Relaxed structures: Co3Se4O10Cl2

In Co3Se4O10Cl2, one Co atom in 6 (site 1 of 2) was replaced by Li, Ga or In. All runs used one cell of 38 atoms, in which the atoms and the lattice relaxed.

Li substituting for Co (site 1 of 2) in Co3Se4O10Cl2 (C2/m), 1 in 6, spin-polarized, relaxed in r2SCAN:
{"group": "C2/m", "cell": {"a": 7.302, "b": 13.888, "c": 11.608, "beta": 106.86}, "sites": [["Cl", "4i", 0.2044, 0, 0.8674], ["Cl", "4i", 0.2101, 0, 0.3744], ["Co", "2c", 0, 0, 0.5], ["Co", "8j", 0.0017, 0.1269, 0.2478], ["Li", "2a", 0, 0, 0], ["O", "8j", 0.0009, 0.3876, 0.2532], ["O", "8j", 0.1361, 0.1094, 0.6193], ["O", "8j", 0.1415, 0.1117, 0.1217], ["O", "8j", 0.1829, 0.2227, 0.8529], ["O", "8j", 0.1848, 0.2237, 0.3553], ["Se", "8j", 0.154, 0.338, 0.8858], ["Se", "8j", 0.1553, 0.3386, 0.388]]}

Li substituting for Co (site 1 of 2) in Co3Se4O10Cl2 (C2/m), 1 in 6, spin-polarized, relaxed in PBEsol:
{"group": "C2/m", "cell": {"a": 7.389, "b": 13.783, "c": 11.34, "beta": 107.06}, "sites": [["Cl", "4i", 0.2009, 0, 0.8663], ["Cl", "4i", 0.2047, 0, 0.3735], ["Co", "2c", 0, 0, 0.5], ["Co", "8j", 0.0005, 0.1259, 0.249], ["Li", "2a", 0, 0, 0], ["O", "8j", 0.0006, 0.389, 0.7451], ["O", "8j", 0.1344, 0.1089, 0.6178], ["O", "8j", 0.1376, 0.1121, 0.1224], ["O", "8j", 0.1823, 0.2225, 0.3602], ["O", "8j", 0.1834, 0.2207, 0.8537], ["Se", "8j", 0.1573, 0.3399, 0.3931], ["Se", "8j", 0.1583, 0.3383, 0.8873]]}

Ga substituting for Co (site 1 of 2) in Co3Se4O10Cl2 (C2/m), 1 in 6, spin-polarized, relaxed in r2SCAN:
{"group": "C2/m", "cell": {"a": 7.205, "b": 13.848, "c": 11.685, "beta": 107.19}, "sites": [["Cl", "4i", 0.2114, 0, 0.3719], ["Cl", "4i", 0.2138, 0, 0.8836], ["Co", "2c", 0, 0, 0.5], ["Co", "8j", 0, 0.1267, 0.7489], ["Ga", "2a", 0, 0, 0], ["O", "8j", 0.0022, 0.3887, 0.2449], ["O", "8j", 0.1373, 0.1044, 0.1131], ["O", "8j", 0.1409, 0.1074, 0.6184], ["O", "8j", 0.1881, 0.225, 0.3557], ["O", "8j", 0.1897, 0.2264, 0.8581], ["Se", "8j", 0.1497, 0.3395, 0.8908], ["Se", "8j", 0.1502, 0.339, 0.387]]}

Ga substituting for Co (site 1 of 2) in Co3Se4O10Cl2 (C2/m), 1 in 6, spin-polarized, relaxed in PBEsol:
{"group": "C2/m", "cell": {"a": 7.287, "b": 13.7, "c": 11.444, "beta": 107.25}, "sites": [["Cl", "4i", 0.2066, 0, 0.3712], ["Cl", "4i", 0.2088, 0, 0.8804], ["Co", "2c", 0, 0, 0.5], ["Co", "8j", 0, 0.1247, 0.7477], ["Ga", "2a", 0, 0, 0], ["O", "8j", 0.0039, 0.3892, 0.2452], ["O", "8j", 0.1353, 0.106, 0.1156], ["O", "8j", 0.1366, 0.1077, 0.6175], ["O", "8j", 0.1858, 0.2229, 0.8591], ["O", "8j", 0.1887, 0.2223, 0.3584], ["Se", "8j", 0.1522, 0.3391, 0.8929], ["Se", "8j", 0.1542, 0.3389, 0.3907]]}

In substituting for Co (site 1 of 2) in Co3Se4O10Cl2 (C2/m), 1 in 6, spin-polarized, relaxed in r2SCAN:
{"group": "C2/m", "cell": {"a": 7.301, "b": 14.093, "c": 11.75, "beta": 106.99}, "sites": [["Cl", "4i", 0.2053, 0, 0.3702], ["Cl", "4i", 0.2142, 0, 0.8717], ["Co", "2c", 0, 0, 0.5], ["Co", "8j", 0.0058, 0.1281, 0.2585], ["In", "2a", 0, 0, 0], ["O", "8j", 0.0042, 0.3851, 0.2502], ["O", "8j", 0.1416, 0.1078, 0.6157], ["O", "8j", 0.1456, 0.1128, 0.1213], ["O", "8j", 0.1819, 0.2226, 0.8486], ["O", "8j", 0.1915, 0.2256, 0.3601], ["Se", "8j", 0.1444, 0.3337, 0.8832], ["Se", "8j", 0.1545, 0.3379, 0.3912]]}

In substituting for Co (site 1 of 2) in Co3Se4O10Cl2 (C2/m), 1 in 6, spin-polarized, relaxed in PBEsol:
{"group": "C2/m", "cell": {"a": 7.394, "b": 13.976, "c": 11.423, "beta": 106.77}, "sites": [["Cl", "4i", 0.1961, 0, 0.3675], ["Cl", "4i", 0.2091, 0, 0.8673], ["Co", "2c", 0, 0, 0.5], ["Co", "8j", 0.0024, 0.1278, 0.2604], ["In", "2a", 0, 0, 0], ["O", "8j", 0.0028, 0.385, 0.2518], ["O", "8j", 0.1422, 0.108, 0.6144], ["O", "8j", 0.1424, 0.1143, 0.1244], ["O", "8j", 0.1813, 0.2195, 0.8502], ["O", "8j", 0.1886, 0.223, 0.3652], ["Se", "8j", 0.1486, 0.3335, 0.8847], ["Se", "8j", 0.1558, 0.3381, 0.3971]]}
